Tetragonal MgCdPd4Ga2 from first principles

MgCdPd4Ga2 was derived from MgPt2Ga (I4/mmm) by replacing 50% of the Mg by Cd in an ordered pattern, then replacing Pt by Pd.

Our DFT code relaxed the cell in r2SCAN, with our DFT code's soft PAW datasets, plane waves to 500 eV, Gaussian smearing of 0.1 eV. A copy was also relaxed with PBEsol (our DFT code), the machine-learned potential MACE-MPA-0 and vdW-DF2 (VASP).

Computing times, on virtual CPUs of a shared AMD EPYC server
Method | k-points | One run
r2SCAN (our DFT code) | 8×8×6 | 54 s on 1 CPU
r2SCAN (VASP) | 8×8×6 | not given
PBEsol (our DFT code) | 8×8×6 | 53 s on 1 CPU
vdW-DF2 (VASP) | 8×8×6 | not given
r2SCAN+rVV10 (our DFT code) | 8×8×6 | 38 s on 1 CPU
HSE06 (our DFT code) | 7×7×5 | 78 s on 6 CPUs
HSE03 (our DFT code) | 7×7×5 | 94 s on 6 CPUs
MACE-MPA-0 | n/a | under 1 s on 1 CPU
One run is the wall time to compute the 8-atom cell from scratch, at fixed geometry with those k-points, plus any analysis of its bands, orbitals and charges, which differs between methods.

The cell's proportions changed by 34% as it relaxed. vdW-DF2 is the second nonlocal van der Waals functional, made for molecules. The density of states is a broadened average over interpolated bands, and can be 20% or more from the value at the Fermi level itself.

Property | r2SCAN | PBEsol | MACE-MPA-0 | vdW-DF2
Formation energy (eV/atom) | −0.603 | −0.603 | −0.595 | −0.469
Volume per atom (Å³) | 15.31 | 15.06 | 15.80 | 17.45
Bulk modulus (GPa) | n/a | 145 | 116 | n/a
Density of states at E_F (states/eV per atom) | 0.37 | 0.39 | n/a | 0.45
Highest phonon at Γ (cm⁻¹) | n/a | 289 | 268 | 241

It has no band gap in r2SCAN. It has none in HSE06 or HSE03 either.

At 0 K, PBEsol finds no imaginary vibration at the zone centre.

The crystal is tetragonal, P4/mmm (No. 123), with a = 4.370 Å, c = 6.416 Å. Its sites are Cd 1a (0, 0, 0); Mg 1d (1/2, 1/2, 1/2); Ga 1c (1/2, 1/2, 0), 1b (0, 0, 1/2); Pd 4i (0, 1/2, 0.258).